Crystal record: Co5Ga (Cmmm)

This crystal was derived from Fe5Ga (Cmmm) by replacing Fe by Co.

Method
The geometry is from PBEsol (our DFT code, 420 eV cutoff) under symmetry constraints. Values from the machine-learned potential MACE-MPA-0 and N12 (VASP) follow a separate relaxation.

Computing times, on virtual CPUs of a shared AMD EPYC server
Method | k-points | One run
PBEsol (our DFT code) | 9×9×12 | 78 s on 1 CPU
N12 (VASP) | 9×9×12 | not given
MACE-MPA-0 | n/a | under 1 s on 1 CPU
PBEsol+DMFT (w2dynamics) | 10×10×10 | not given
One run is the wall time to compute the 6-atom cell from scratch, at fixed geometry with those k-points, plus any analysis of its bands, orbitals and charges, which differs between methods. DMFT's k-points and times are for primitive cells, which can have fewer atoms, and one run covers its bands and all the iterations of its loop.

The cell's proportions changed by 32% as it relaxed. N12 is a nonseparable gradient functional of the Minnesota family, fitted to molecules and solids. The density of states is a broadened average over interpolated bands, and can be 20% or more from the value at the Fermi level itself. Bulk Co5Ga was computed with parallel spins. At its relaxed geometry under PBEsol, the lower of two antiparallel starts ends about 15 meV per magnetic atom higher, and no other order was tried.

Structure
The crystal is orthorhombic (Cmmm). Its primitive cell in POSCAR format:
Co5Ga
1.0
4.4238 3.3351 0
-5.5401 0.0056 0
0 0 3.5017
Co Ga
5 1
Direct
0 0 0
0.6712 0.3288 0
0.3288 0.6712 0
0.8272 0.1728 0.5
0.1728 0.8272 0.5
0.5 0.5 0.5

Properties
Property | Method and value
Formation energy (eV/atom) | PBEsol gives −0.061, MACE-MPA-0 gives −0.065, N12 gives −0.121
Spin moment per atom (μB) | PBEsol gives 1.13, N12 gives 1.05
Volume per atom (Å³) | PBEsol gives 10.80, MACE-MPA-0 gives 11.42, N12 gives 10.81
Bulk modulus (GPa) | PBEsol gives 214, MACE-MPA-0 gives 177
Density of states at E_F (states/eV per atom) | PBEsol gives 1.32, N12 gives 1.37

It has no band gap in PBEsol, and the states at the Fermi level are mainly Co d. Local-orbital PBEsol in the program CP2K has no result, as it didn't converge within the allowed steps. r2SCAN in our DFT code has no result, as it relaxes the crystal to another structure. Dynamical mean-field theory (PBEsol+DMFT in w2dynamics; U = 7.3 eV and J = 0.88 eV on Co d) describes the paramagnet at 600 K. Such results depend on U and J. The paramagnet is a Fermi liquid. It has a mass enhancement of 2.1 and no large unscreened d moment.

Stability
At 0 K, PBEsol finds no imaginary vibration at the zone centre.